Computed properties of Mn4Cu3Al (Immm)

Mn4Cu3Al was built from Mn4Fe3Al (Immm) by replacing Fe by Cu.

The geometry is from PBEsol (Quantum ESPRESSO, 45 Ry cutoff) under symmetry constraints.

Computing times, on virtual CPUs of a shared Intel Xeon server
Method | k-points | One run
PBEsol (Quantum ESPRESSO) | 10×10×10 | 4.4 min on 8 CPUs
PBEsol+DMFT (w2dynamics) | 10×10×10 | not given
One run is the wall time to compute the 8-atom cell from scratch, at fixed geometry with those k-points, plus any analysis of its bands, orbitals and charges, which differs between methods. DMFT's k-points and times are for primitive cells, which can have fewer atoms, and one run covers its bands and all the iterations of its loop.

A machine-learned potential finds that this structure, once disturbed, distorts and gains at least 28 meV per atom. The properties listed below are for a state with no moment on Mn. The formation energy's elemental references include antiferromagnetic fcc Mn. The density of states is a broadened average over interpolated bands, and can be 20% or more from the value at the Fermi level itself.

{"space_group": "Immm (No. 71)", "abc_angstrom": [3.948, 4, 11.357], "angles": [90, 90, 90], "sites": [["Al", "2c", 0, 0, 0.5], ["Mn", "4i", 0, 0, 0.251], ["Mn", "4j", 0, 0.5, 0.1496], ["Cu", "2a", 0, 0, 0], ["Cu", "4j", 0.5, 0, 0.1205]]}

Formation energy (eV/atom): PBEsol gives 0.037
Volume per atom (Å³): PBEsol gives 11.21
Density of states at E_F (states/eV per atom): PBEsol gives 0.83

It has no band gap in PBEsol, and the states at the Fermi level are mainly Mn d. The machine-learned potential MACE-MPA-0 has no result, as it relaxes the crystal to another structure. Dynamical mean-field theory (PBEsol+DMFT in w2dynamics; U = 6 eV and J = 0.76 eV on Mn d) describes the paramagnet at 600 K. Such results depend on U and J. The paramagnet is a Fermi liquid. It has a mass enhancement of 1.9 and unscreened d moments of up to 0.9 μB.

In PBEsol it is unstable against its elements.